Computed properties of IrNiCu (P-6m2)

IrNiCu was built from IrCoCu (P-6m2; itself made from Co by substitution) by replacing Co by Ni.

Method
PBEsol: plane-wave DFT (Quantum ESPRESSO), gave the structure
MACE-MPA-0: machine-learned potential, relaxed for itself
r2SCAN: meta-GGA DFT (VASP), at the PBEsol geometry
RPBE: plane-wave DFT (VASP), relaxed for itself

Computing times, on virtual CPUs of a shared server
Method | k-points | One run
PBEsol (Quantum ESPRESSO) | 17×17×3 | 2.9 min on 6 CPUs
RPBE (VASP) | 17×17×3 | not given
r2SCAN (VASP) | 17×17×3 | not given
MACE-MPA-0 | n/a | under 1 s on 1 CPU
One run is the wall time to compute the 6-atom cell from scratch, at fixed geometry with those k-points, plus any analysis of its bands, orbitals and charges, which differs between methods.

The density of states is a broadened average over interpolated bands, and can be 20% or more from the value at the Fermi level itself. The properties listed below are for a state with no moment on Ni.

Structure
The crystal is hexagonal (P-6m2). Its primitive cell in fractional coordinates:
a, b, c = 2.615, 2.615, 12.395 Å; α, β, γ = 90°, 90°, 120°
Ni 0.3333 0.6667 0.3355
Ni 0.3333 0.6667 0.6645
Cu 0 0 0.8251
Cu 0 0 0.1749
Ir 0.3333 0.6667 0
Ir 0 0 0.5

Properties
Method | Formation energy (eV/atom) | Volume per atom (Å³) | Bulk modulus (GPa) | Density of states at E_F (states/eV per atom)
PBEsol | 0.104 | 12.23 | n/a | 1.26
MACE-MPA-0 | 0.071 | 12.68 | 215 | n/a
r2SCAN | n/a | n/a | n/a | 1.11
RPBE | 0.076 | 13.07 | n/a | 1.35

It has no band gap in PBEsol, and the states at the Fermi level are mainly Ni d and Ir d.

Stability
At 0 K, MACE-MPA-0 finds no imaginary vibration at the zone centre. In PBEsol it is unstable against its elements.